Relaxed structures: Zn4S3Se

In Zn4S3Se, one S atom in 12 (site 1 of 3) was replaced by P or Cl. All runs used one cell of 32 atoms, in which the atoms and the lattice relaxed.

P substituting for S (site 1 of 3) in Zn4S3Se (P3m1), 1 in 12, relaxed in LDA (VASP):
{"group": "P3m1", "cell": {"a": 7.561, "c": 12.549}, "sites": [["P", "1a", 0, 0, 0.1813], ["S", "1a", 0, 0, 0.6917], ["S", "1c", "2/3", "1/3", 0.9388], ["S", "3d", 0.002, 0.501, 0.1823], ["S", "3d", 0.1668, 0.3336, 0.9354], ["S", "3d", 0.5007, 0.0014, 0.6927], ["Se", "1c", "2/3", "1/3", 0.4333], ["Se", "3d", 0.168, 0.3359, 0.4355], ["Zn", "1a", 0, 0, 0.001], ["Zn", "1a", 0, 0, 0.5096], ["Zn", "1c", "2/3", "1/3", 0.2388], ["Zn", "1c", "2/3", "1/3", 0.7556], ["Zn", "3d", 0.0022, 0.5011, 0.9978], ["Zn", "3d", 0.1641, 0.3282, 0.2419], ["Zn", "3d", 0.1669, 0.3338, 0.7532], ["Zn", "3d", 0.5011, 0.0022, 0.5112]]}

Cl substituting for S (site 1 of 3) in Zn4S3Se (P3m1), 1 in 12, relaxed in LDA (VASP):
{"group": "P3m1", "cell": {"a": 7.652, "c": 12.47}, "sites": [["Cl", "1a", 0, 0, 0.1822], ["S", "1a", 0, 0, 0.6943], ["S", "1c", "2/3", "1/3", 0.9376], ["S", "3d", 0.1679, 0.3359, 0.9384], ["S", "3d", 0.5, 0.0001, 0.6941], ["S", "3d", 0.5019, 0.0038, 0.1812], ["Se", "1c", "2/3", "1/3", 0.4375], ["Se", "3d", 0.1669, 0.3338, 0.4371], ["Zn", "1a", 0, 0, 0.51], ["Zn", "1a", 0, 0, 0.9809], ["Zn", "1c", "2/3", "1/3", 0.2442], ["Zn", "1c", "2/3", "1/3", 0.7517], ["Zn", "3d", 0.1671, 0.3343, 0.7517], ["Zn", "3d", 0.1803, 0.3606, 0.246], ["Zn", "3d", 0.5002, 0.0004, 0.5105], ["Zn", "3d", 0.5009, 0.0017, 0.9948]]}
